Orthorhombic NaLiSi2 from first principles

The starting structure is that of LiC (Immm), with C replaced by Si and half of the Li replaced by Na in one ordered arrangement.

Method
The geometry is from PBE (VASP, 520 eV cutoff) under symmetry constraints. Single-point runs followed with the hybrid HSEsol (VASP) and SCAN (GPAW). Values from the machine-learned potential MACE-MPA-0 follow a separate relaxation.

Computing times, on virtual CPUs of a shared server
Method | k-points | One run
PBE (VASP) | 7×7×7 | not given
SCAN (GPAW) | 7×7×7 | 2.7 min on 2 CPUs
HSEsol (VASP) | 4×4×4 | not given
MACE-MPA-0 | n/a | under 1 s on 1 CPU
One run is the wall time to compute the 4-atom cell from scratch, at fixed geometry with those k-points, plus any analysis of its bands, orbitals and charges, which differs between methods.

A machine-learned potential finds that this structure, once disturbed, distorts and gains at least 261 meV per atom.

Structure
data_NaLiSi2
_symmetry_space_group_name_H-M 'Imm2'
_symmetry_Int_Tables_number 44
_cell_length_a 4.609
_cell_length_b 6.949
_cell_length_c 6.621
_cell_angle_alpha 90
_cell_angle_beta 90
_cell_angle_gamma 90
loop_
_atom_site_label
_atom_site_fract_x
_atom_site_fract_y
_atom_site_fract_z
Li1 0.5 0 0.2463
Na1 0 0.5 0.2483
Si1 0 0.1545 0.0027

Properties
Property | Method and value
Band gap (eV) | PBE gives 0.18, HSEsol gives 0.58, SCAN gives 0.30
Formation energy (eV/atom) | PBE gives 0.264, MACE-MPA-0 gives 0.290
Volume per atom (Å³) | PBE gives 26.51, MACE-MPA-0 gives 23.66
Highest TO phonon at Γ (cm⁻¹) | PBE gives 562, MACE-MPA-0 gives 525

Stability
At 0 K, PBE finds a vibration that is very soft or unstable. In PBE it is unstable against its elements.